Tetragonal W2CrMoO12 from first principles

This crystal was derived from WMoO6 (P4cc; itself made from WO3 by substitution) by replacing 50% of the Mo by Cr in an ordered pattern.

PBEsol: plane-wave DFT (VASP), gave the structure
SevenNet-l3i5: machine-learned potential, relaxed for itself

Computing times, on virtual CPUs of a shared server
Method | k-points | One run
PBEsol (VASP) | 6×6×4 | 3 min on 4 CPUs
r2SCAN (VASP) | 6×6×4 | 5.7 min on 4 CPUs
SevenNet-l3i5 | n/a | 1.1 s on 1 CPU
One run is the wall time to compute the 16-atom cell from scratch, at fixed geometry with those k-points, plus any analysis of its bands, orbitals and charges, which differs between methods.

A machine-learned potential finds that this structure, once disturbed, distorts and gains at least 17 meV per atom. The properties listed below are for a state with no moment on Cr.

Tetragonal, P4 (No. 75), with a = 5.113 Å, c = 7.966 Å
O 4d (0.189, 0.314, 0.748), 4d (0.294, 0.223, 0.252), 1a (0, 0, 0.994), 1b (1/2, 1/2, 0.492), 1a (0, 0, 0.492), 1b (1/2, 1/2, 0.006)
Cr 1b (1/2, 1/2, 0.293)
Mo 1b (1/2, 1/2, 0.794)
W 1a (0, 0, 0.217), 1a (0, 0, 0.714)

Cr has 5 O at 1.59 to 1.80 Å; Mo has 5 O at 1.69 to 1.89 Å; W has 6 O at 1.76 to 2.24 Å.

Property | PBEsol | SevenNet-l3i5
Formation energy (eV/atom) | −1.962 | n/a
Volume per atom (Å³) | 13.01 | 13.86

It has no band gap in PBEsol.

At 0 K, SevenNet-l3i5 finds it unstable, with imaginary vibration at the zone centre (down to 281i cm⁻¹).